Relaxed structures: PbSn

In PbSn, every Sn atom was replaced by Si, Ga or Ge. Each began in the structure of PbSn, and the atoms and the lattice relaxed within its symmetry.

PbGe (I-4m2), held on the lattice of PbSn, relaxed in PBE (VASP):
{"group": "I-4m2", "cell": {"a": 6.115, "c": 3.305}, "sites": [["Ge", "2c", 0, 0.5, 0.25], ["Pb", "2a", 0, 0, 0]]}
